Relaxed structures: Y4PdZn2Al

The outermost plane of Al on both faces of a (10-10) film of Y4PdZn2Al was replaced by Ga, In or Sn. The film has 40 atoms in its cell. They relaxed, at the in-plane lattice that an earlier step gave it.

A (10-10) film of Y4PdZn2Al, about 7 Å thick ({211} on the underlying cubic axes), relaxed in PBEsol:
40
Lattice="4.9773 0 0 0 24.3288 0 0 0 18.7459" pbc="T T F"
Y 2.489 5.126 6.491
Zn 2.489 13.98 6.487
Y 2.489 10.907 6.552
Y 2.489 17.056 6.566
Al 2.489 20.184 6.586
Y 2.489 23.267 6.625
Zn 2.489 2.079 6.673
Pd 2.489 7.984 6.999
Y 0 13.205 7.739
Al 0 4.033 7.766
Zn 0 22.145 7.756
Y 0 7.149 7.925
Y 0 19.157 7.934
Y 0 0.965 8.005
Zn 0 10.296 8.071
Pd 0 16.291 8.061
Y 2.489 15.207 9.27
Pd 2.489 0 9.373
Y 2.489 3.021 9.354
Zn 2.489 6.036 9.377
Al 2.489 12.164 9.373
Zn 2.489 18.293 9.369
Y 2.489 21.308 9.392
Y 2.489 9.121 9.476
Pd 0 8.038 10.685
Zn 0 14.033 10.675
Y 0 23.364 10.741
Y 0 5.172 10.812
Y 0 17.18 10.821
Zn 0 2.184 10.99
Y 0 11.124 11.007
Al 0 20.295 10.98
Pd 2.489 16.344 11.746
Y 2.489 1.061 12.12
Zn 2.489 22.25 12.073
Al 2.489 4.145 12.16
Y 2.489 7.273 12.18
Y 2.489 13.421 12.194
Zn 2.489 10.348 12.259
Y 2.489 19.203 12.255

A (10-10) film of Y4PdZn2Al, about 7 Å thick ({211} on the underlying cubic axes), relaxed in r2SCAN:
40
Lattice="4.9773 0 0 0 24.3288 0 0 0 18.7459" pbc="T T F"
Y 2.489 5.102 6.426
Zn 2.489 13.983 6.431
Y 2.489 10.917 6.469
Y 2.489 17.046 6.527
Al 2.489 20.186 6.54
Y 2.489 23.26 6.479
Zn 2.489 2.076 6.64
Pd 2.489 7.989 6.906
Zn 0 22.16 7.63
Al 0 4.004 7.708
Y 0 13.254 7.706
Y 0 7.154 7.862
Y 0 19.174 7.939
Y 0 0.92 7.961
Zn 0 10.336 8.043
Pd 0 16.319 8.072
Y 2.489 15.221 9.306
Pd 2.489 0 9.373
Y 2.489 2.979 9.373
Zn 2.489 6.025 9.367
Y 2.489 9.108 9.44
Al 2.489 12.164 9.373
Zn 2.489 18.304 9.379
Y 2.489 21.35 9.373
Pd 0 8.01 10.673
Zn 0 13.992 10.703
Y 0 5.154 10.807
Y 0 23.408 10.785
Y 0 17.175 10.884
Y 0 11.075 11.04
Al 0 20.325 11.038
Zn 0 2.169 11.116
Pd 2.489 16.34 11.839
Zn 2.489 22.253 12.106
Al 2.489 4.143 12.206
Y 2.489 7.283 12.219
Y 2.489 1.069 12.267
Zn 2.489 10.345 12.315
Y 2.489 13.412 12.277
Y 2.489 19.227 12.319

A (10-10) film of Y4PdZn2Al, about 7 Å thick ({211} on the underlying cubic axes), with Ga for the outermost Al, relaxed in PBEsol:
40
Lattice="4.9773 0 0 0 24.3288 0 0 0 18.7767" pbc="T T F"
Y 2.489 5.125 6.458
Zn 2.489 14.007 6.509
Zn 2.489 2.025 6.629
Y 2.489 10.925 6.566
Y 2.489 17.102 6.613
Y 2.489 23.121 6.663
Ga 2.489 20.133 6.76
Pd 2.489 7.988 6.995
Al 0 4.014 7.714
Y 0 13.218 7.762
Y 0 7.132 7.915
Y 0 0.937 7.963
Y 0 19.213 7.972
Zn 0 22.211 7.953
Zn 0 10.296 8.075
Pd 0 16.335 8.104
Y 2.489 3.031 9.283
Y 2.489 15.217 9.3
Pd 2.489 0 9.388
Zn 2.489 6.031 9.355
Al 2.489 12.164 9.388
Zn 2.489 18.298 9.422
Y 2.489 9.112 9.477
Y 2.489 21.298 9.493
Pd 0 7.994 10.673
Zn 0 14.032 10.701
Zn 0 2.118 10.823
Y 0 5.116 10.805
Y 0 23.392 10.814
Y 0 17.197 10.861
Y 0 11.111 11.015
Al 0 20.315 11.062
Pd 2.489 16.34 11.782
Ga 2.489 4.196 12.016
Y 2.489 1.208 12.113
Zn 2.489 22.304 12.148
Y 2.489 7.227 12.164
Y 2.489 13.404 12.211
Zn 2.489 10.322 12.268
Y 2.489 19.204 12.319

A (10-10) film of Y4PdZn2Al, about 7 Å thick ({211} on the underlying cubic axes), with Ga for the outermost Al, relaxed in r2SCAN:
40
Lattice="4.9773 0 0 0 24.3288 0 0 0 18.7767" pbc="T T F"
Y 2.489 5.112 6.389
Zn 2.489 14.01 6.445
Y 2.489 10.936 6.485
Zn 2.489 2.023 6.584
Y 2.489 17.092 6.568
Y 2.489 23.098 6.55
Ga 2.489 20.127 6.723
Pd 2.489 7.998 6.909
Al 0 4.003 7.657
Y 0 13.269 7.722
Y 0 0.921 7.931
Y 0 7.141 7.861
Zn 0 22.24 7.888
Y 0 19.232 7.967
Zn 0 10.344 8.054
Pd 0 16.363 8.108
Y 2.489 3.009 9.287
Y 2.489 15.226 9.329
Pd 2.489 0 9.388
Zn 2.489 6.031 9.353
Y 2.489 9.103 9.447
Al 2.489 12.164 9.388
Zn 2.489 18.298 9.423
Y 2.489 21.32 9.49
Pd 0 7.966 10.669
Zn 0 13.984 10.723
Y 0 5.097 10.81
Y 0 23.408 10.846
Zn 0 2.089 10.888
Y 0 17.188 10.916
Y 0 11.06 11.054
Al 0 20.326 11.12
Pd 2.489 16.33 11.868
Ga 2.489 4.201 12.054
Y 2.489 1.23 12.226
Y 2.489 7.237 12.208
Zn 2.489 22.306 12.193
Zn 2.489 10.318 12.332
Y 2.489 13.393 12.292
Y 2.489 19.217 12.388

A (10-10) film of Y4PdZn2Al, about 7 Å thick ({211} on the underlying cubic axes), with In for the outermost Al, relaxed in PBEsol:
40
Lattice="4.9773 0 0 0 24.3288 0 0 0 18.7767" pbc="T T F"
In 2.489 20.202 6.389
Y 2.489 5.126 6.545
Zn 2.489 13.942 6.486
Y 2.489 16.994 6.543
Y 2.489 10.889 6.568
Y 2.489 23.332 6.614
Zn 2.489 2.108 6.735
Pd 2.489 7.977 7.04
Y 0 13.198 7.743
Al 0 4.048 7.831
Zn 0 22.173 7.76
Y 0 19.135 7.924
Y 0 0.989 8.037
Y 0 7.158 7.964
Zn 0 10.298 8.099
Pd 0 16.283 8.054
Y 2.489 15.194 9.266
Pd 2.489 0 9.388
Y 2.489 3.032 9.422
Zn 2.489 6.069 9.42
Al 2.489 12.164 9.388
Zn 2.489 18.259 9.356
Y 2.489 21.296 9.354
Y 2.489 9.135 9.511
Pd 0 8.046 10.722
Zn 0 14.031 10.678
Y 0 23.34 10.739
Y 0 17.171 10.813
Y 0 5.194 10.852
Al 0 20.281 10.946
Zn 0 2.155 11.017
Y 0 11.131 11.034
Pd 2.489 16.352 11.737
Zn 2.489 22.221 12.042
Y 2.489 0.997 12.162
Y 2.489 7.335 12.233
Y 2.489 13.44 12.208
Y 2.489 19.203 12.232
Zn 2.489 10.387 12.291
In 2.489 4.127 12.387

A (10-10) film of Y4PdZn2Al, about 7 Å thick ({211} on the underlying cubic axes), with In for the outermost Al, relaxed in r2SCAN:
40
Lattice="4.9773 0 0 0 24.3288 0 0 0 18.7767" pbc="T T F"
In 2.489 20.2 6.33
Zn 2.489 13.941 6.427
Y 2.489 5.1 6.488
Y 2.489 10.895 6.486
Y 2.489 16.979 6.501
Y 2.489 23.333 6.464
Zn 2.489 2.108 6.706
Pd 2.489 7.981 6.952
Zn 0 22.199 7.64
Y 0 13.249 7.711
Al 0 4.02 7.779
Y 0 7.163 7.906
Y 0 19.157 7.922
Y 0 0.948 7.994
Zn 0 10.339 8.072
Pd 0 16.317 8.065
Y 2.489 15.207 9.299
Y 2.489 21.342 9.327
Pd 2.489 0 9.388
Y 2.489 2.987 9.45
Zn 2.489 6.06 9.418
Al 2.489 12.164 9.388
Zn 2.489 18.269 9.359
Y 2.489 9.121 9.478
Pd 0 8.012 10.712
Zn 0 13.99 10.705
Y 0 23.381 10.783
Y 0 5.172 10.854
Y 0 17.166 10.871
Al 0 20.308 10.997
Zn 0 2.13 11.136
Y 0 11.08 11.065
Pd 2.489 16.348 11.825
Zn 2.489 22.221 12.071
Y 2.489 0.996 12.312
Y 2.489 7.349 12.275
Zn 2.489 10.388 12.35
Y 2.489 13.433 12.291
Y 2.489 19.229 12.289
In 2.489 4.129 12.447

A (10-10) film of Y4PdZn2Al, about 7 Å thick ({211} on the underlying cubic axes), with Sn for the outermost Al, relaxed in PBEsol:
40
Lattice="4.9773 0 0 0 24.3288 0 0 0 18.7767" pbc="T T F"
Y 2.489 5.109 6.49
Zn 2.489 13.949 6.494
Sn 2.489 20.144 6.458
Y 2.489 10.906 6.565
Y 2.489 17.01 6.571
Y 2.489 23.229 6.64
Zn 2.489 2.064 6.667
Pd 2.489 7.968 7.004
Y 0 13.225 7.745
Al 0 4.031 7.768
Y 0 7.153 7.91
Zn 0 22.263 7.939
Y 0 0.97 7.987
Y 0 19.156 7.972
Zn 0 10.314 8.102
Pd 0 16.318 8.109
Y 2.489 3.045 9.337
Zn 2.489 6.113 9.338
Y 2.489 15.197 9.294
Pd 2.489 0 9.388
Al 2.489 12.164 9.388
Zn 2.489 18.216 9.439
Y 2.489 21.284 9.44
Y 2.489 9.132 9.483
Pd 0 8.01 10.668
Zn 0 14.015 10.674
Zn 0 2.066 10.838
Y 0 5.173 10.805
Y 0 23.359 10.79
Y 0 17.176 10.866
Y 0 11.104 11.031
Al 0 20.298 11.009
Pd 2.489 16.361 11.773
Y 2.489 1.1 12.137
Zn 2.489 22.265 12.11
Y 2.489 7.318 12.206
Y 2.489 13.423 12.212
Sn 2.489 4.185 12.319
Zn 2.489 10.38 12.283
Y 2.489 19.22 12.286

A (10-10) film of Y4PdZn2Al, about 7 Å thick ({211} on the underlying cubic axes), with Sn for the outermost Al, relaxed in r2SCAN:
40
Lattice="4.9773 0 0 0 24.3288 0 0 0 18.7767" pbc="T T F"
Y 2.489 5.085 6.437
Zn 2.489 13.942 6.427
Sn 2.489 20.126 6.389
Y 2.489 10.902 6.484
Y 2.489 16.996 6.515
Y 2.489 23.219 6.524
Zn 2.489 2.061 6.633
Pd 2.489 7.965 6.936
Al 0 4.033 7.744
Y 0 13.267 7.706
Y 0 7.167 7.875
Y 0 19.179 7.948
Zn 0 22.316 7.909
Y 0 0.968 7.951
Zn 0 10.356 8.082
Pd 0 16.34 8.094
Zn 2.489 6.107 9.335
Y 2.489 15.204 9.309
Pd 2.489 0 9.388
Y 2.489 3.021 9.36
Al 2.489 12.164 9.388
Zn 2.489 18.222 9.441
Y 2.489 21.308 9.417
Y 2.489 9.125 9.468
Pd 0 7.989 10.683
Zn 0 13.973 10.694
Y 0 5.15 10.829
Y 0 23.36 10.826
Zn 0 2.013 10.868
Y 0 17.162 10.902
Al 0 20.296 11.032
Y 0 11.062 11.07
Pd 2.489 16.363 11.84
Zn 2.489 22.268 12.143
Y 2.489 1.11 12.252
Y 2.489 7.333 12.261
Zn 2.489 10.387 12.35
Y 2.489 13.426 12.292
Y 2.489 19.244 12.339
Sn 2.489 4.203 12.388
